Relaxed structures: Al3As2Sb

Biaxial strain was applied to Al3As2Sb in the (001) plane. Positive strain is tensile. Indices refer to the conventional cell of the ordered crystal (Cm). On the cubic axes of the simpler crystal in which As and Sb aren't told apart, (001) is of the type {311}. The atoms and the rest of the lattice relaxed, so that the only stress is the imposed one.

Al3As2Sb (Cm), +1% biaxial strain in the (001) plane, relaxed in r2SCAN (VASP):
{"group": "Cm", "cell": {"a": 13.82, "b": 4.177, "c": 11.602, "beta": 115.21}, "sites": [["Al", "2a", 0.0032, 0, 0.9962], ["Al", "2a", 0.1543, 0.5, 0.3199], ["Al", "2a", 0.1696, 0.5, 0.8353], ["Al", "2a", 0.3346, 0, 0.15], ["Al", "2a", 0.3418, 0, 0.682], ["Al", "2a", 0.4973, 0.5, 0.517], ["As", "2a", 0.0014, 0.5, 0.6371], ["As", "2a", 0.1661, 0, 0.9521], ["As", "2a", 0.3353, 0.5, 0.7973], ["As", "2a", 0.498, 0, 0.1116], ["Sb", "2a", 0.1654, 0, 0.4636], ["Sb", "2a", 0.3331, 0.5, 0.2878]]}

Al3As2Sb (Cm), +1% biaxial strain in the (001) plane, relaxed in PBEsol (VASP):
{"group": "Cm", "cell": {"a": 13.812, "b": 4.177, "c": 11.582, "beta": 115.19}, "sites": [["Al", "2a", 0.0027, 0, 0.483], ["Al", "2a", 0.1582, 0.5, 0.3179], ["Al", "2a", 0.1654, 0.5, 0.8498], ["Al", "2a", 0.3303, 0, 0.1645], ["Al", "2a", 0.3458, 0, 0.68], ["Al", "2a", 0.4967, 0.5, 0.0038], ["As", "2a", 0.0021, 0.5, 0.8887], ["As", "2a", 0.1648, 0, 0.2028], ["As", "2a", 0.334, 0.5, 0.048], ["As", "2a", 0.4985, 0, 0.363], ["Sb", "2a", 0.167, 0, 0.7121], ["Sb", "2a", 0.3345, 0.5, 0.5362]]}

Al3As2Sb (Cm), +1% biaxial strain in the (001) plane, relaxed in LDA (SIESTA):
{"group": "Cm", "cell": {"a": 13.749, "b": 4.158, "c": 11.527, "beta": 115.2}, "sites": [["Al", "2a", 0.0033, 0, 0.9962], ["Al", "2a", 0.1546, 0.5, 0.3205], ["Al", "2a", 0.1697, 0.5, 0.8354], ["Al", "2a", 0.3346, 0, 0.1508], ["Al", "2a", 0.3415, 0, 0.6816], ["Al", "2a", 0.4973, 0.5, 0.5165], ["As", "2a", 0.0014, 0.5, 0.6367], ["As", "2a", 0.1661, 0, 0.9522], ["As", "2a", 0.3352, 0.5, 0.7971], ["As", "2a", 0.498, 0, 0.1116], ["Sb", "2a", 0.1654, 0, 0.4636], ["Sb", "2a", 0.333, 0.5, 0.2879]]}

Al3As2Sb (Cm), +2% biaxial strain in the (001) plane, relaxed in r2SCAN (VASP):
{"group": "Cm", "cell": {"a": 13.957, "b": 4.218, "c": 11.523, "beta": 115.32}, "sites": [["Al", "2a", 0.0024, 0, 0.4827], ["Al", "2a", 0.158, 0.5, 0.3178], ["Al", "2a", 0.165, 0.5, 0.8498], ["Al", "2a", 0.3303, 0, 0.1646], ["Al", "2a", 0.3452, 0, 0.6797], ["Al", "2a", 0.4966, 0.5, 0.0038], ["As", "2a", 0.0021, 0.5, 0.8887], ["As", "2a", 0.1649, 0, 0.2028], ["As", "2a", 0.334, 0.5, 0.048], ["As", "2a", 0.499, 0, 0.363], ["Sb", "2a", 0.1674, 0, 0.7126], ["Sb", "2a", 0.3351, 0.5, 0.5364]]}

Al3As2Sb (Cm), +2% biaxial strain in the (001) plane, relaxed in PBEsol (VASP):
{"group": "Cm", "cell": {"a": 13.949, "b": 4.219, "c": 11.493, "beta": 115.29}, "sites": [["Al", "2a", 0.0036, 0, 0.9962], ["Al", "2a", 0.1547, 0.5, 0.3204], ["Al", "2a", 0.1699, 0.5, 0.8356], ["Al", "2a", 0.3351, 0, 0.1503], ["Al", "2a", 0.342, 0, 0.6823], ["Al", "2a", 0.4975, 0.5, 0.5173], ["As", "2a", 0.001, 0.5, 0.637], ["As", "2a", 0.166, 0, 0.9518], ["As", "2a", 0.3349, 0.5, 0.7971], ["As", "2a", 0.4978, 0, 0.111], ["Sb", "2a", 0.165, 0, 0.4637], ["Sb", "2a", 0.3325, 0.5, 0.2875]]}

Al3As2Sb (Cm), +2% biaxial strain in the (001) plane, relaxed in LDA (SIESTA):
{"group": "Cm", "cell": {"a": 13.886, "b": 4.199, "c": 11.439, "beta": 115.3}, "sites": [["Al", "2a", 0.0036, 0, 0.9963], ["Al", "2a", 0.1551, 0.5, 0.3208], ["Al", "2a", 0.1698, 0.5, 0.8355], ["Al", "2a", 0.3351, 0, 0.1509], ["Al", "2a", 0.3417, 0, 0.6818], ["Al", "2a", 0.4975, 0.5, 0.5167], ["As", "2a", 0.0009, 0.5, 0.6367], ["As", "2a", 0.166, 0, 0.952], ["As", "2a", 0.3349, 0.5, 0.797], ["As", "2a", 0.4978, 0, 0.1113], ["Sb", "2a", 0.1649, 0, 0.4635], ["Sb", "2a", 0.3325, 0.5, 0.2875]]}

Al3As2Sb (Cm), +3% biaxial strain in the (001) plane, relaxed in r2SCAN (VASP):
{"group": "Cm", "cell": {"a": 14.094, "b": 4.259, "c": 11.444, "beta": 115.43}, "sites": [["Al", "2a", 0.0036, 0, 0.9962], ["Al", "2a", 0.1552, 0.5, 0.3206], ["Al", "2a", 0.1698, 0.5, 0.8355], ["Al", "2a", 0.3354, 0, 0.1503], ["Al", "2a", 0.3421, 0, 0.6824], ["Al", "2a", 0.4978, 0.5, 0.5175], ["As", "2a", 0.0006, 0.5, 0.6369], ["As", "2a", 0.166, 0, 0.9518], ["As", "2a", 0.3349, 0.5, 0.797], ["As", "2a", 0.4978, 0, 0.1111], ["Sb", "2a", 0.1645, 0, 0.4635], ["Sb", "2a", 0.3322, 0.5, 0.2871]]}

Al3As2Sb (Cm), +3% biaxial strain in the (001) plane, relaxed in PBEsol (VASP):
{"group": "Cm", "cell": {"a": 14.086, "b": 4.26, "c": 11.401, "beta": 115.37}, "sites": [["Al", "2a", 0.0023, 0, 0.4824], ["Al", "2a", 0.1579, 0.5, 0.3174], ["Al", "2a", 0.1645, 0.5, 0.8496], ["Al", "2a", 0.33, 0, 0.1644], ["Al", "2a", 0.3448, 0, 0.6793], ["Al", "2a", 0.4961, 0.5, 0.0038], ["As", "2a", 0.0023, 0.5, 0.8894], ["As", "2a", 0.1653, 0, 0.203], ["As", "2a", 0.3341, 0.5, 0.0484], ["As", "2a", 0.4994, 0, 0.363], ["Sb", "2a", 0.1679, 0, 0.7129], ["Sb", "2a", 0.3355, 0.5, 0.5363]]}

Al3As2Sb (Cm), +3% biaxial strain in the (001) plane, relaxed in LDA (SIESTA):
{"group": "Cm", "cell": {"a": 14.022, "b": 4.24, "c": 11.35, "beta": 115.38}, "sites": [["Al", "2a", 0.0039, 0, 0.9963], ["Al", "2a", 0.1556, 0.5, 0.3212], ["Al", "2a", 0.1699, 0.5, 0.8356], ["Al", "2a", 0.3356, 0, 0.1509], ["Al", "2a", 0.3418, 0, 0.6821], ["Al", "2a", 0.4977, 0.5, 0.517], ["As", "2a", 0.0005, 0.5, 0.6366], ["As", "2a", 0.166, 0, 0.9518], ["As", "2a", 0.3347, 0.5, 0.7969], ["As", "2a", 0.4977, 0, 0.111], ["Sb", "2a", 0.1645, 0, 0.4635], ["Sb", "2a", 0.332, 0.5, 0.2871]]}

Al3As2Sb (Cm), +3% biaxial strain in the (001) plane, other dimensions held, relaxed in r2SCAN (VASP):
{"group": "Cm", "cell": {"a": 14.093, "b": 4.259, "c": 11.745, "beta": 115.75}, "sites": [["Al", "2a", 0.0021, 0, 0.4832], ["Al", "2a", 0.1578, 0.5, 0.318], ["Al", "2a", 0.1652, 0.5, 0.8493], ["Al", "2a", 0.3304, 0, 0.1645], ["Al", "2a", 0.3449, 0, 0.6793], ["Al", "2a", 0.4968, 0.5, 0.0034], ["As", "2a", 0.0022, 0.5, 0.888], ["As", "2a", 0.1648, 0, 0.2031], ["As", "2a", 0.334, 0.5, 0.0479], ["As", "2a", 0.4989, 0, 0.3635], ["Sb", "2a", 0.1676, 0, 0.7128], ["Sb", "2a", 0.3351, 0.5, 0.537]]}

Al3As2Sb (Cm), +3% biaxial strain in the (001) plane, other dimensions held, relaxed in PBEsol (VASP):
{"group": "Cm", "cell": {"a": 14.085, "b": 4.26, "c": 11.734, "beta": 115.74}, "sites": [["Al", "2a", 0.0033, 0, 0.9966], ["Al", "2a", 0.1551, 0.5, 0.3208], ["Al", "2a", 0.1698, 0.5, 0.8356], ["Al", "2a", 0.3349, 0, 0.1508], ["Al", "2a", 0.3422, 0, 0.6821], ["Al", "2a", 0.4978, 0.5, 0.5168], ["As", "2a", 0.0011, 0.5, 0.6364], ["As", "2a", 0.1658, 0, 0.952], ["As", "2a", 0.3351, 0.5, 0.7968], ["As", "2a", 0.4977, 0, 0.1117], ["Sb", "2a", 0.1649, 0, 0.4631], ["Sb", "2a", 0.3324, 0.5, 0.2872]]}

Al3As2Sb (Cm), +3% biaxial strain in the (001) plane, other dimensions held, relaxed in LDA (SIESTA):
{"group": "Cm", "cell": {"a": 14.022, "b": 4.24, "c": 11.678, "beta": 115.76}, "sites": [["Al", "2a", 0.0033, 0, 0.9967], ["Al", "2a", 0.1555, 0.5, 0.3213], ["Al", "2a", 0.1697, 0.5, 0.8356], ["Al", "2a", 0.3349, 0, 0.1514], ["Al", "2a", 0.3418, 0, 0.6815], ["Al", "2a", 0.4978, 0.5, 0.5163], ["As", "2a", 0.001, 0.5, 0.6361], ["As", "2a", 0.1659, 0, 0.9521], ["As", "2a", 0.335, 0.5, 0.7967], ["As", "2a", 0.4977, 0, 0.112], ["Sb", "2a", 0.1649, 0, 0.4629], ["Sb", "2a", 0.3323, 0.5, 0.2872]]}
